Relaxed structures: Ba2NiO4

One point defect at a time was put into Ba2NiO4: O vacancy (next to 1 Ni); Ni vacancy; Ba interstitial. The perfect cell has 35 atoms. Its lattice was held, and the atoms relaxed.

Ba2NiO4 (I4/mmm), relaxed in PBEsol:
{"group": "I4/mmm", "cell": {"a": 3.919, "c": 12.861}, "sites": [["Ba", "4e", 0, 0, 0.3588], ["Ni", "2a", 0, 0, 0], ["O", "4c", 0, 0.5, 0], ["O", "4e", 0, 0, 0.1466]]}

Ba2NiO4 (I4/mmm), relaxed in r2SCAN+rVV10:
{"group": "I4/mmm", "cell": {"a": 3.928, "c": 12.959}, "sites": [["Ba", "4e", 0, 0, 0.3578], ["Ni", "2a", 0, 0, 0], ["O", "4c", 0, 0.5, 0], ["O", "4e", 0, 0, 0.1456]]}

A neutral O vacancy (next to 1 Ni) in Ba2NiO4 (I4/mmm), 35-atom cell, relaxed in r2SCAN:
{"group": "I4", "cell": {"a": 8.822, "c": 13.038}, "sites": [["Ba", "2a", 0, 0, 0.2407], ["Ba", "2a", 0, 0, 0.9649], ["Ba", "8c", 0.1023, 0.3048, 0.4587], ["Ba", "8c", 0.1062, 0.3125, 0.7422], ["Ni", "2a", 0, 0, 0.5808], ["Ni", "8c", 0.1028, 0.3014, 0.0989], ["O", "2a", 0, 0, 0.4442], ["O", "4b", 0, 0.5, 0.0996], ["O", "8c", 0.095, 0.8103, 0.6076], ["O", "8c", 0.0958, 0.7997, 0.0999], ["O", "8c", 0.1032, 0.3028, 0.2462], ["O", "8c", 0.1037, 0.3, 0.9525]]}

A neutral O vacancy (next to 1 Ni) in Ba2NiO4 (I4/mmm), 35-atom cell, relaxed in PBEsol:
{"group": "I4", "cell": {"a": 8.763, "c": 12.861}, "sites": [["Ba", "2a", 0, 0, 0.0403], ["Ba", "2a", 0, 0, 0.7652], ["Ba", "8c", 0.1026, 0.3048, 0.2591], ["Ba", "8c", 0.1066, 0.3131, 0.542], ["Ni", "2a", 0, 0, 0.3797], ["Ni", "8c", 0.1042, 0.3019, 0.8991], ["O", "2a", 0, 0, 0.2411], ["O", "4b", 0, 0.5, 0.3995], ["O", "8c", 0.0953, 0.8008, 0.8998], ["O", "8c", 0.0954, 0.8099, 0.408], ["O", "8c", 0.1038, 0.303, 0.0478], ["O", "8c", 0.1044, 0.3003, 0.7513]]}

A neutral O vacancy (next to 1 Ni) in Ba2NiO4 (I4/mmm), 35-atom cell, relaxed in r2SCAN+rVV10:
{"group": "I4", "cell": {"a": 8.784, "c": 12.959}, "sites": [["Ba", "2a", 0, 0, 0.241], ["Ba", "2a", 0, 0, 0.9635], ["Ba", "8c", 0.102, 0.3045, 0.4582], ["Ba", "8c", 0.106, 0.3119, 0.7429], ["Ni", "2a", 0, 0, 0.5812], ["Ni", "8c", 0.1027, 0.3013, 0.099], ["O", "2a", 0, 0, 0.4439], ["O", "4b", 0, 0.5, 0.0998], ["O", "8c", 0.0952, 0.8099, 0.6077], ["O", "8c", 0.0957, 0.7999, 0.0996], ["O", "8c", 0.103, 0.3026, 0.2468], ["O", "8c", 0.1036, 0.3, 0.952]]}

A neutral Ni vacancy in Ba2NiO4 (I4/mmm), 35-atom cell, spin-polarized, relaxed in r2SCAN:
{"group": "I4/m", "cell": {"a": 8.822, "c": 13.038}, "sites": [["Ba", "4e", 0, 0, 0.3636], ["Ba", "16i", 0.1003, 0.2967, 0.1403], ["Ni", "8h", 0.1015, 0.3026, 0.5], ["O", "4c", 0, 0.5, 0], ["O", "4e", 0, 0, 0.1783], ["O", "8h", 0.1071, 0.7814, 0], ["O", "8h", 0.1123, 0.8079, 0.5], ["O", "16i", 0.0951, 0.3025, 0.3551]]}

A neutral Ni vacancy in Ba2NiO4 (I4/mmm), 35-atom cell, spin-polarized, relaxed in PBEsol:
{"group": "I4/m", "cell": {"a": 8.763, "c": 12.861}, "sites": [["Ba", "4e", 0, 0, 0.3629], ["Ba", "16i", 0.0982, 0.2934, 0.141], ["Ni", "8h", 0.1002, 0.3022, 0.5], ["O", "4c", 0, 0.5, 0], ["O", "4e", 0, 0, 0.1793], ["O", "8h", 0.1068, 0.7821, 0], ["O", "8h", 0.1111, 0.8068, 0.5], ["O", "16i", 0.0952, 0.302, 0.354]]}

A neutral Ni vacancy in Ba2NiO4 (I4/mmm), 35-atom cell, spin-polarized, relaxed in r2SCAN+rVV10:
{"group": "I4/m", "cell": {"a": 8.784, "c": 12.959}, "sites": [["Ba", "4e", 0, 0, 0.3628], ["Ba", "16i", 0.1001, 0.2967, 0.141], ["Ni", "8h", 0.1011, 0.3024, 0.5], ["O", "4c", 0, 0.5, 0], ["O", "4e", 0, 0, 0.1768], ["O", "8h", 0.107, 0.7819, 0], ["O", "8h", 0.1114, 0.8076, 0.5], ["O", "16i", 0.0954, 0.302, 0.3543]]}

A neutral Ba interstitial in Ba2NiO4 (I4/mmm), 35-atom cell, relaxed in r2SCAN:
{"group": "I-4", "cell": {"a": 8.822, "c": 13.038}, "sites": [["Ba", "2c", 0, 0.5, 0.25], ["Ba", "4e", 0, 0, 0.1392], ["Ba", "8g", 0.1089, 0.301, 0.6408], ["Ba", "8g", 0.1372, 0.2528, 0.3667], ["Ni", "2b", 0, 0, 0.5], ["Ni", "8g", 0.0895, 0.3064, 0.0075], ["O", "4e", 0, 0, 0.3538], ["O", "4f", 0, 0.5, 0.0352], ["O", "8g", 0.0807, 0.7913, 0.4921], ["O", "8g", 0.0843, 0.3176, 0.8618], ["O", "8g", 0.1011, 0.2839, 0.153], ["O", "8g", 0.1039, 0.8013, 0.0015]]}

A neutral Ba interstitial in Ba2NiO4 (I4/mmm), 35-atom cell, relaxed in PBEsol:
{"group": "I-4", "cell": {"a": 8.763, "c": 12.861}, "sites": [["Ba", "2b", 0, 0, 0.5], ["Ba", "4f", 0, 0.5, 0.111], ["Ba", "8g", 0.1087, 0.8013, 0.8903], ["Ba", "8g", 0.1378, 0.7525, 0.6165], ["Ni", "2d", 0, 0.5, 0.75], ["Ni", "8g", 0.0895, 0.8059, 0.2576], ["O", "4e", 0, 0, 0.2865], ["O", "4f", 0, 0.5, 0.6027], ["O", "8g", 0.0807, 0.29, 0.7413], ["O", "8g", 0.0837, 0.8175, 0.1101], ["O", "8g", 0.1015, 0.782, 0.4047], ["O", "8g", 0.1059, 0.3021, 0.2514]]}

A neutral Ba interstitial in Ba2NiO4 (I4/mmm), 35-atom cell, relaxed in r2SCAN+rVV10:
{"group": "I-4", "cell": {"a": 8.784, "c": 12.959}, "sites": [["Ba", "2c", 0, 0.5, 0.25], ["Ba", "4e", 0, 0, 0.14], ["Ba", "8g", 0.1084, 0.3007, 0.6415], ["Ba", "8g", 0.1374, 0.2529, 0.3661], ["Ni", "2b", 0, 0, 0.5], ["Ni", "8g", 0.0897, 0.3061, 0.0073], ["O", "4e", 0, 0, 0.3534], ["O", "4f", 0, 0.5, 0.0349], ["O", "8g", 0.0806, 0.791, 0.4918], ["O", "8g", 0.0838, 0.3171, 0.8609], ["O", "8g", 0.1014, 0.2837, 0.1532], ["O", "8g", 0.1041, 0.8015, 0.0015]]}
